Relaxed structures: Al

In pure Al, a fraction x of the Al atoms was replaced by Ag. Every composition used one cell of 4 atoms, and the atoms and the lattice relaxed.

AlAg (P4/mmm), relaxed in LDA (Quantum ESPRESSO):
{"group": "P4/mmm", "cell": {"a": 2.838, "c": 3.873}, "sites": [["Ag", "1a", 0, 0, 0], ["Al", "1d", 0.5, 0.5, 0.5]]}

Ag (Fm-3m), relaxed in LDA (Quantum ESPRESSO):
{"group": "Fm-3m", "cell": {"a": 3.99}, "sites": [["Ag", "4a", 0, 0, 0]]}
